Crystal record: ZrSnSe4 (P2/c)

The starting structure is that of SnSe2 (P-3m1), with 1/2 of the Sn replaced by Zr in one ordered arrangement.

Structure relaxed by HSE06+D3 in the program VASP. Also run on that structure: r2SCAN (VASP). Relaxed separately: r2SCAN+D3(BJ) (VASP) and rev-vdW-DF2 (VASP).

Computing times, on virtual CPUs of a shared Intel Xeon server
Method | k-points | One run
HSE06+D3 (VASP) | 3×2×3 | 8.1 min on 16 CPUs
rev-vdW-DF2 (VASP) | 5×4×5 | 2.2 min on 4 CPUs
r2SCAN+D3(BJ) (VASP) | 5×4×5 | 2.3 min on 6 CPUs
r2SCAN (VASP) | 5×4×5 | 6.6 min on 2 CPUs
HSEsol (VASP) | 3×2×3 | 5.1 min on 16 CPUs
One run is the wall time to compute the 12-atom cell from scratch, at fixed geometry with those k-points, plus any analysis of its bands, orbitals and charges, which differs between methods. Semilocal runs correct the energies, forces and stresses of HSE06+D3 (VASP) for a coarse k-mesh, and a single run's time leaves them out.

HSE06+D3 (VASP): In tests on layered crystals, this functional mostly had a layer's own lattice within 1%, but put the layers 2 to 3% too far apart. The HSE06+D3 k-mesh is coarse, which can put its gap about 0.05 eV off. The density of states is a broadened average over interpolated bands, and can be 20% or more from the value at the Fermi level itself.

The crystal is monoclinic (P2/c). Its primitive cell in extended XYZ format, in Å:
12
Lattice="6.394 0 0.0468 0 7.6707 0 0.0511 0 6.5671" pbc="T T T"
Se 1.587 6.69 6.041
Se 4.883 6.69 3.856
Se 1.562 0.981 2.758
Se 4.858 0.981 0.573
Se 1.636 2.895 6.046
Se 4.835 2.895 3.852
Se 1.611 4.776 2.762
Se 4.809 4.776 0.568
Zr 0.038 4.681 4.925
Zr 0.013 2.99 1.642
Sn 0.013 6.75 1.642
Sn 0.038 0.92 4.925

Band gap (eV): HSE06+D3 gives 0.97, r2SCAN+D3(BJ) gives 0.33, r2SCAN gives 0.54, rev-vdW-DF2 gives 0.00
Formation energy (eV/atom): r2SCAN+D3(BJ) gives −0.951, rev-vdW-DF2 gives −0.796
Volume per atom (Å³): HSE06+D3 gives 26.84, r2SCAN+D3(BJ) gives 26.37, rev-vdW-DF2 gives 26.12
Density of states within 0.4 eV of E_F (states/eV per atom): rev-vdW-DF2 gives 0.23

In HSE06+D3 the valence edge is mainly Se p. VdW-DF2 in the program VASP disagrees on the volume per atom, giving 29.66 Å³.